Relaxed structures: Pd

Films of Pd with (0001) faces were cut to different thicknesses. Each has the bulk's composition, and bare surfaces. The in-plane lattice was held at the bulk's, and all atoms relaxed.

Pd (P63/mmc), relaxed in optB86b-vdW (VASP):
{"group": "P6_3/mmc", "cell": {"a": 2.739, "c": 4.602}, "sites": [["Pd", "2d", "1/3", "2/3", 0.75]]}

Pd (P63/mmc), relaxed in PW91 (SIESTA):
{"group": "P6_3/mmc", "cell": {"a": 2.766, "c": 4.639}, "sites": [["Pd", "2d", "1/3", "2/3", 0.75]]}

The (0001) surface of Pd (P63/mmc), 4.6 Å film, relaxed in PBEsol (Quantum ESPRESSO):
2
Lattice="2.7251 0 0 -1.3626 2.36 0 0 0 15.2792" pbc="T T F"
Pd 0 1.573 6.505
Pd 1.363 0.787 8.775

The (0001) surface of Pd (P63/mmc), 4.6 Å film, relaxed in optB86b-vdW (VASP):
2
Lattice="2.7395 0 0 -1.3698 2.3725 0 0 0 15.2792" pbc="T T F"
Pd 0 1.582 6.494
Pd 1.37 0.791 8.785

The (0001) surface of Pd (P63/mmc), 4.6 Å film, relaxed in PW91 (SIESTA):
2
Lattice="2.7677 0 0 -1.3838 2.3969 0 0 0 15.2792" pbc="T T F"
Pd 0 1.598 6.487
Pd 1.384 0.799 8.792

The (0001) surface of Pd (P63/mmc), 6.8 Å film, relaxed in PBEsol (Quantum ESPRESSO):
3
Lattice="2.7251 0 0 -1.3626 2.36 0 0 0 17.5584" pbc="T T F"
Pd 0 1.573 6.513
Pd 1.363 0.787 8.779
Pd 0 1.573 11.045

The (0001) surface of Pd (P63/mmc), 6.8 Å film, relaxed in optB86b-vdW (VASP):
3
Lattice="2.7395 0 0 -1.3698 2.3725 0 0 0 17.5584" pbc="T T F"
Pd 0 1.582 6.494
Pd 1.37 0.791 8.779
Pd 0 1.582 11.065

The (0001) surface of Pd (P63/mmc), 6.8 Å film, relaxed in PW91 (SIESTA):
3
Lattice="2.7677 0 0 -1.3838 2.3969 0 0 0 17.5584" pbc="T T F"
Pd 0 1.598 6.478
Pd 1.384 0.799 8.779
Pd 0 1.598 11.08

The (0001) surface of Pd (P63/mmc), 9.1 Å film, relaxed in PBEsol (Quantum ESPRESSO):
4
Lattice="2.7251 0 0 -1.3626 2.36 0 0 0 19.8376" pbc="T T F"
Pd 0 1.573 6.511
Pd 1.363 0.787 8.788
Pd 0 1.573 11.05
Pd 1.363 0.787 13.327

The (0001) surface of Pd (P63/mmc), 9.1 Å film, relaxed in optB86b-vdW (VASP):
4
Lattice="2.7395 0 0 -1.3698 2.3725 0 0 0 19.8376" pbc="T T F"
Pd 0 1.582 6.483
Pd 1.37 0.791 8.778
Pd 0 1.582 11.059
Pd 1.37 0.791 13.355

The (0001) surface of Pd (P63/mmc), 9.1 Å film, relaxed in PW91 (SIESTA):
4
Lattice="2.7677 0 0 -1.3838 2.3969 0 0 0 19.8376" pbc="T T F"
Pd 0 1.598 6.457
Pd 1.384 0.799 8.769
Pd 0 1.598 11.069
Pd 1.384 0.799 13.38

The (0001) surface of Pd (P63/mmc), 11.4 Å film, relaxed in PBEsol (Quantum ESPRESSO):
5
Lattice="2.7251 0 0 -1.3626 2.36 0 0 0 22.1167" pbc="T T F"
Pd 0 1.573 6.506
Pd 1.363 0.787 8.782
Pd 0 1.573 11.058
Pd 1.363 0.787 13.335
Pd 0 1.573 15.61

The (0001) surface of Pd (P63/mmc), 11.4 Å film, relaxed in optB86b-vdW (VASP):
5
Lattice="2.7395 0 0 -1.3698 2.3725 0 0 0 22.1167" pbc="T T F"
Pd 0 1.582 6.468
Pd 1.37 0.791 8.764
Pd 0 1.582 11.058
Pd 1.37 0.791 13.353
Pd 0 1.582 15.648

The (0001) surface of Pd (P63/mmc), 11.4 Å film, relaxed in PW91 (SIESTA):
5
Lattice="2.7677 0 0 -1.3838 2.3969 0 0 0 22.1167" pbc="T T F"
Pd 0 1.598 6.436
Pd 1.384 0.799 8.746
Pd 0 1.598 11.058
Pd 1.384 0.799 13.371
Pd 0 1.598 15.681
